Crystal record: VIn2AlO6 (R3)

The starting structure is a calculated one from the Alexandria database (agm004953609).

We optimised the atoms and lattice with plane-wave r2SCAN in VASP, keeping the symmetry. We then ran the hybrid HSE06 (VASP) on the result. For comparison we relaxed it with PBEsol (Quantum ESPRESSO).

Computing times, on virtual CPUs of a shared Intel Xeon server
Method | k-points | One run
r2SCAN (VASP) | 7×7×7 | not given
r2SCAN (GPAW) | 7×7×7 | 5.7 min on 8 CPUs
PBEsol (Quantum ESPRESSO) | 7×7×7 | not given
r2SCAN-L (VASP) | 7×7×7 | not given
LAK (VASP) | 7×7×7 | not given
HSE06 (VASP) | 6×6×6 | not given
HSE12s (VASP) | 4×4×4 | not given
PBEsol+DMFT (w2dynamics) | 8×8×8 | not given
One run is the wall time to compute the 10-atom cell from scratch, at fixed geometry with those k-points, plus any analysis of its bands, orbitals and charges, which differs between methods. HSE06 (VASP) takes its exact exchange from every second k-point along each axis. DMFT's k-points and times are for primitive cells, which can have fewer atoms, and one run covers its bands and all the iterations of its loop.

The density of states is a broadened average over interpolated bands, and can be 20% or more from the value at the Fermi level itself. Bulk VIn2AlO6 was computed with parallel spins. At its relaxed geometry under PBEsol, one antiparallel start ends about 35 meV per magnetic atom higher, and no other order was tried. That test may not hold for r2SCAN, which finds much larger moments.

Property | r2SCAN | HSE06 | PBEsol
Band gap (eV) | 0.60 | 2.36 | 0.00
Formation energy (eV/atom) | −2.387 | n/a | −2.114
Spin moment per atom (μB) | 0.20 | 0.20 | 0.20
Volume per atom (Å³) | 10.77 | n/a | 10.63
Density of states at E_F (states/eV per atom) | n/a | n/a | 0.56

In r2SCAN the valence edge is mainly V d. The hybrid HSE12s in the program VASP disagrees on the band gap, giving 3.12 eV. Dynamical mean-field theory (PBEsol+DMFT in w2dynamics; U = 5.8 eV and J = 0.64 eV on V d; a static U of 8 eV on O p) describes the paramagnet at 600 K. Such results depend on U and J, and a gap is typically 0.6 eV off. The paramagnet is an insulator, whose states are 85% V d just below the gap and 88% just above. It has a gap of about 1.3 eV and unscreened d moments of up to 2.0 μB.

At 0 K, the machine-learned potential CHGNet 0.3.0 finds no imaginary vibration in a supercell of 80 atoms.

data_VIn2AlO6
_symmetry_space_group_name_H-M 'R3'
_symmetry_Int_Tables_number 146
_cell_length_a 5.222
_cell_length_b 5.222
_cell_length_c 13.687
_cell_angle_alpha 90
_cell_angle_beta 90
_cell_angle_gamma 120
loop_
_atom_site_label
_atom_site_fract_x
_atom_site_fract_y
_atom_site_fract_z
O1 0.3304 0.2786 0.1187
O2 0.0649 0.3568 0.2899
Al1 0 0 0.7157
V1 0 0 0.2165
In1 0 0 0.9993
In2 0 0 0.4985